Relaxed structures: CuC4N2H4Cl2

In a sheet of CuC4N2H4Cl2, one Cu atom in 4 was replaced by Zn, Cd or Hg. All runs used one cell of 52 atoms, in which the atoms and the in-plane lattice relaxed.

Hg substituting for Cu in a sheet of CuC4N2H4Cl2, 1 in 4, spin-polarized, relaxed in HSEsol:
52
Lattice="-7.48 -6.9454 0 7.48 -6.9454 0 0 0 16.8344" pbc="T T F"
H -0.389 -11.511 6.397
H -4.174 -9.174 6.393
H 3.29 -9.129 6.426
H -0.385 -8.955 6.397
H -0.385 -4.936 6.397
H 3.29 -4.762 6.426
H -4.174 -4.717 6.393
H -0.389 -2.38 6.397
Cl -5.789 -6.945 6.529
Cl -2.229 -6.945 6.69
Cl 1.542 -6.945 6.703
Cl 5.201 -6.945 6.737
C -0.217 -10.923 7.293
C -3.976 -9.738 7.298
C 3.493 -9.712 7.318
C -0.216 -9.545 7.29
C -0.216 -4.346 7.29
C -3.976 -4.153 7.298
C 3.493 -4.179 7.318
C -0.217 -2.968 7.293
N 0 -11.58 8.417
N -3.729 -9.036 8.398
N 3.729 -9.036 8.437
N 0 -8.885 8.417
Cu -3.731 -6.945 8.369
Cu 0 -6.945 8.417
N 0 -5.006 8.417
N -3.729 -4.855 8.398
N 3.729 -4.855 8.437
N 0 -2.311 8.417
Hg 0 0 8.417
Cu 3.731 -6.945 8.465
C 0.217 -10.923 9.541
C -3.493 -9.712 9.516
C 3.976 -9.738 9.536
C 0.216 -9.545 9.545
C 0.216 -4.346 9.545
C -3.493 -4.179 9.516
C 3.976 -4.153 9.536
C 0.217 -2.968 9.541
Cl -5.201 -6.945 10.098
Cl -1.542 -6.945 10.131
Cl 2.229 -6.945 10.144
Cl 5.789 -6.945 10.305
H 0.389 -11.511 10.438
H 4.174 -9.174 10.442
H -3.29 -9.129 10.408
H 0.385 -8.955 10.437
H 0.385 -4.936 10.437
H -3.29 -4.762 10.408
H 4.174 -4.717 10.442
H 0.389 -2.38 10.438
